Ni5In2 (Cccm)

This crystal was built from Ag5In2 (C2/c) by replacing Ag by Ni.

How was it computed?
We optimised the atoms and lattice with plane-wave r2SCAN in our DFT code, keeping the symmetry. We then ran the hybrid HSE06 (our DFT code) on the result. For comparison we relaxed it with PBEsol (our DFT code) and the machine-learned potential PET-OMat-S.

Computing times, on virtual CPUs of a shared AMD EPYC server
Method | k-points | One run
r2SCAN (our DFT code) | 5×5×5 | 61 s on 1 CPU
r2SCAN (VASP) | 5×5×5 | not given
PBEsol (our DFT code) | 5×5×5 | 50 s on 1 CPU
r2SCAN+rVV10 (our DFT code) | 5×5×5 | 48 s on 1 CPU
r2SCAN-L (VASP) | 5×5×5 | not given
HSE06 (our DFT code) | 5×5×5 | 82 s on 6 CPUs
PET-OMat-S | n/a | under 1 s on 1 CPU
One run is the wall time to compute the 14-atom cell from scratch, at fixed geometry with those k-points, plus any analysis of its bands, orbitals and charges, which differs between methods.

The properties listed below are for a state with no moment on Ni. HSE06 tends to make a metal's bands too wide and its moments too large, so a GGA is often nearer to measurement. The density of states is a broadened average over interpolated bands, and can be 20% or more from the value at the Fermi level itself.

Where are the atoms?
The crystal is orthorhombic, Cccm (No. 66), with a = 6.287 Å, b = 11.175 Å, c = 5.288 Å. Its sites are Ni 4a (0, 0, 1/4), 8l (0.233, 0.6350, 0), 8h (0, 0.2299, 1/4); In 8l (0.307, 0.1012, 0).

What does the calculation predict?
Property | r2SCAN | HSE06 | PBEsol | PET-OMat-S
Formation energy (eV/atom) | −0.067 | n/a | −0.105 | −0.076
Volume per atom (Å³) | 13.27 | n/a | 13.12 | 13.64
Bulk modulus (GPa) | n/a | n/a | 163 | 142
Density of states within 0.4 eV of E_F (states/eV per atom) | 0.95 | 0.45 | 1.02 | n/a
Shear modulus (GPa) | n/a | n/a | 62 | 51
Debye temperature from elasticity (K) | n/a | n/a | 362 | 331
Highest phonon at Γ (cm⁻¹) | n/a | n/a | 282 | 265

It has no band gap in r2SCAN, and the states at the Fermi level are mainly Ni d. It has none in HSE06 either.

What is known of its stability?
At 0 K, PBEsol finds no imaginary vibration at the zone centre.